Computed properties of FePtPd6 (P4/mmm)

This crystal was built from FePtNi6 (P4/mmm; itself made from Ni3Fe by substitution) by replacing Ni by Pd.

We optimised the atoms and lattice with plane-wave PBEsol in VASP, keeping the symmetry. We then ran LAK (VASP) on the result. For comparison we relaxed it with the machine-learned potential SevenNet-l3i5.

Computing times, on virtual CPUs of a shared server
Method | k-points | One run
PBEsol (VASP) | 10×10×5 | 4.3 min on 2 CPUs
LAK (VASP) | 10×10×5 | 6.5 min on 12 CPUs
SevenNet-l3i5 | n/a | under 1 s on 1 CPU
One run is the wall time to compute the 8-atom cell from scratch, at fixed geometry with those k-points, plus any analysis of its bands, orbitals and charges, which differs between methods.

The density of states is a broadened average over interpolated bands, and can be 20% or more from the value at the Fermi level itself. Bulk FePtPd6 was computed with parallel spins. At its relaxed geometry under PBEsol, one antiparallel start ends about 125 meV per magnetic atom higher, and no other order was tried.

The crystal is tetragonal (P4/mmm). Its primitive cell in POSCAR format:
FePtPd6
1.0
3.8526 0 0
0 3.8526 0
0 0 7.711
Fe Pd Pt
1 6 1
Direct
0 0 0
0.5 0.5 0
0.5 0 0.2418
0 0.5 0.2418
0.5 0.5 0.5
0.5 0 0.7582
0 0.5 0.7582
0 0 0.5

Property | PBEsol | SevenNet-l3i5 | LAK
Formation energy (eV/atom) | −0.059 | −0.009 | n/a
Spin moment per atom (μB) | 0.62 | n/a | 0.69
Volume per atom (Å³) | 14.31 | 15.01 | n/a
Bulk modulus (GPa) | n/a | 141 | n/a
Density of states at E_F (states/eV per atom) | 1.15 | n/a | 0.78

It has no band gap in PBEsol, and the states at the Fermi level are mainly Pd d. The force field EAM disagrees on the bulk modulus, giving 201 GPa.

At 0 K, SevenNet-l3i5 finds it unstable, with imaginary vibration at the zone centre (down to 44i cm⁻¹).